Crystal record: CsNaBeF4 (P63)

CsNaBeF4 was derived from KNaBeF4 (P63; itself made from KLiBeF4 by substitution) by replacing K by Cs.

VASP relaxed the cell in r2SCAN, with PBE PAW potentials (Be, F, Na_pv, Cs_sv), a 520 eV cutoff, Gaussian smearing of 0.02 eV. That geometry also served for the hybrid HSE06@PBE (GPAW). A copy was also relaxed with PBEsol (GPAW) and the machine-learned potential SevenNet-0.

Computing times, on virtual CPUs of a shared Intel Xeon server
Method | k-points | One run
r2SCAN (VASP) | 6×6×3 | not given
r2SCAN (GPAW) | 6×6×3 | 2.4 min on 4 CPUs
PBEsol (GPAW) | 6×6×3 | 1.9 min on 2 CPUs
MS2 (VASP) | 6×6×3 | not given
HSE06@PBE (GPAW) | 3×3×2 | 90 s on 4 CPUs
SevenNet-0 | n/a | under 1 s on 1 CPU
One run is the wall time to compute the 14-atom cell from scratch, at fixed geometry with those k-points, plus any analysis of its bands, orbitals and charges, which differs between methods.

The crystal is hexagonal (P63). Its primitive cell in extended XYZ format, in Å:
14
Lattice="5.5391 0 0 -2.7696 4.797 0 0 0 9.3734" pbc="T T T"
Be 2.77 1.599 6.516
Be 0 3.198 1.829
F 3.568 0.362 7.014
F -0.672 1.888 2.328
F 2.77 1.599 4.951
F 0 3.198 0.264
F 3.442 2.909 7.014
F -0.799 4.435 2.328
F 1.471 3.271 2.328
F 1.299 1.526 7.014
Na 0 3.198 7.477
Na 2.77 1.599 2.79
Cs 0 0 0.001
Cs 0 0 4.687

Na has 4 F at 2.16 to 2.17 Å; Be has 4 F at 1.55 to 1.56 Å.

Property | r2SCAN | HSE06@PBE | PBEsol | SevenNet-0
Band gap (eV) | 7.13 | 8.53 | 6.36 | n/a
Formation energy (eV/atom) | −3.271 | n/a | −3.001 | −3.014
Volume per atom (Å³) | 17.79 | n/a | 17.89 | 18.66
Bulk modulus (GPa) | n/a | n/a | n/a | 23
Harmonic-mean electron mass (m_e) | 0.582 | n/a | 0.561 | n/a

In r2SCAN the gap is indirect; the valence edge is mainly F p; the conduction edge is mainly F s, Cs s and Na s.

At 0 K, SevenNet-0 finds no imaginary vibration in a supercell of 56 atoms.